Mo2Zr2C3N (R-3m)

This crystal was derived from Hf2Zr2C3N (R-3m; itself made from Zr4C3N by substitution) by replacing Hf by Mo.

Structure relaxed by PBEsol in the program VASP. Relaxed separately: the machine-learned potential PET-MAD-S 1.6.

Computing times, on virtual CPUs of a shared server
Method | k-points | One run
PBEsol (VASP) | 14×14×14 | 3.6 min on 4 CPUs
r2SCAN (VASP) | 14×14×14 | 3.1 min on 16 CPUs
PET-MAD-S 1.6 | n/a | under 1 s on 1 CPU
One run is the wall time to compute the 8-atom cell from scratch, at fixed geometry with those k-points, plus any analysis of its bands, orbitals and charges, which differs between methods.

A machine-learned potential finds that this structure, once disturbed, distorts and gains at least 38 meV per atom. The density of states is a broadened average over interpolated bands, and can be 20% or more from the value at the Fermi level itself. The formation energy's elemental references include diamond-cubic C.

The crystal is trigonal (R-3m). Its primitive cell in POSCAR format:
Mo2Zr2C3N
1.0
-1.5861 2.7472 0
1.5861 2.7472 0
0 1.8315 -10.3529
C N Zr Mo
3 1 2 2
Direct
0.2562 0.2562 0.2313
0.5 0.5 0.5
0.7438 0.7438 0.7687
0 0 0
0.8777 0.8777 0.367
0.1223 0.1223 0.633
0.374 0.374 0.878
0.626 0.626 0.122

Property | PBEsol | PET-MAD-S 1.6
Formation energy (eV/atom) | −0.530 | −0.561
Volume per atom (Å³) | 11.28 | 11.57
Bulk modulus (GPa) | n/a | 263
Density of states at E_F (states/eV per atom) | 0.37 | n/a

It has no band gap in PBEsol, and the states at the Fermi level are mainly Mo d.

At 0 K, PET-MAD-S 1.6 finds it unstable, with imaginary vibration in a supercell of 32 atoms (down to 194i cm⁻¹).